Computed properties of Sc9Ni2Pd (Immm)

Sc9Ni2Pd was modelled from Sc3Ni (Immm) by replacing 33.3% of the Ni by Pd in an ordered pattern.

Our DFT code relaxed the cell in r2SCAN, with our DFT code's soft PAW datasets, plane waves to 500 eV, Gaussian smearing of 0.1 eV. A copy was also relaxed with the hybrid HSE06 (our DFT code) and PBEsol (our DFT code).

Computing times, on virtual CPUs of a shared AMD EPYC server
Method | k-points | One run
r2SCAN (our DFT code) | 7×7×7 | 2.7 min on 1 CPU
PBEsol (our DFT code) | 7×7×7 | 2.2 min on 1 CPU
r2SCAN+rVV10 (our DFT code) | 7×7×7 | 2.5 min on 1 CPU
HSE06 (our DFT code) | 7×7×7 | 5.1 min on 16 CPUs
HSE12s (our DFT code) | 7×7×7 | 3.8 min on 16 CPUs
One run is the wall time to compute the 12-atom cell from scratch, at fixed geometry with those k-points, plus any analysis of its bands, orbitals and charges, which differs between methods.

The properties listed below are for a state with no moment on Ni. HSE06 tends to make a metal's bands too wide and its moments too large, so a GGA is often nearer to measurement. The density of states is a broadened average over interpolated bands, and can be 20% or more from the value at the Fermi level itself.

The crystal is orthorhombic (Immm). Its primitive cell in extended XYZ format, in Å:
12
Lattice="0 4.8513 0 5.0586 -2.4257 4.9885 5.0586 -2.4257 -4.9885" pbc="T T T"
Sc 0.065 0 0
Sc 3.372 0 0
Sc 6.68 0 0
Sc 5.088 0 2.943
Sc 3.372 2.426 -2.004
Sc 6.715 -2.426 -2.045
Sc 3.372 2.426 2.004
Sc 6.715 -2.426 2.045
Sc 5.088 0 -2.943
Pd 8.431 -2.426 0
Ni 1.683 2.426 0
Ni 5.062 -2.426 0

Property | Method and value
Formation energy (eV/atom) | r2SCAN gives −0.304, HSE06 gives −0.336, PBEsol gives −0.295
Volume per atom (Å³) | r2SCAN gives 20.40, HSE06 gives 20.69, PBEsol gives 19.62
Bulk modulus (GPa) | PBEsol gives 72
Density of states within 0.4 eV of E_F (states/eV per atom) | r2SCAN gives 0.97, HSE06 gives 0.76, PBEsol gives 1.06
Shear modulus (GPa) | PBEsol gives 42
Debye temperature from elasticity (K) | PBEsol gives 376

It has no band gap in r2SCAN, and the states at the Fermi level are mainly Sc d. It has none in HSE06 or HSE12s either. PBEsol in the program GPAW has no result, as it didn't converge within the allowed steps.

At 0 K, r2SCAN finds no imaginary vibration at the zone centre. Its r2SCAN energy of mixing from Sc3Ni and Sc3Pd in the Immm structure is +4 meV/atom.